Co2Pd2SiGe (P3m1)

Co2Pd2SiGe was modelled from Co2Ni2SiGe (P3m1; itself made from Ni2Si by substitution) by replacing Ni by Pd.

We optimised the atoms and lattice with plane-wave PBEsol in VASP, keeping the symmetry. For comparison we relaxed it with the machine-learned potential PET-OMat-S.

Computing times, on virtual CPUs of a shared server
Method | k-points | One run
PBEsol (VASP) | 12×12×8 | 1.9 min on 6 CPUs
PET-OMat-S | n/a | under 1 s on 1 CPU
One run is the wall time to compute the 6-atom cell from scratch, at fixed geometry with those k-points, plus any analysis of its bands, orbitals and charges, which differs between methods.

The density of states is a broadened average over interpolated bands, and can be 20% or more from the value at the Fermi level itself. The properties listed below are for a state with no moment on Co.

Formation energy (eV/atom): PBEsol gives −0.339, PET-OMat-S gives −0.272
Volume per atom (Å³): PBEsol gives 12.71, PET-OMat-S gives 13.62
Bulk modulus (GPa): PET-OMat-S gives 127
Density of states at E_F (states/eV per atom): PBEsol gives 0.65

It has no band gap in PBEsol, and the states at the Fermi level are mainly Co d.

At 0 K, PET-OMat-S finds no imaginary vibration in a supercell of 48 atoms.

The crystal is trigonal (P3m1). Its primitive cell in extended XYZ format, in Å:
6
Lattice="4.0005 0 0 -2.0002 3.4645 0 0 0 5.5003" pbc="T T T"
Si 0 0 1.303
Co 2 1.155 1.334
Co 0 2.31 0.005
Pd 0 0 3.972
Pd 0 2.31 2.572
Ge 2 1.155 4.565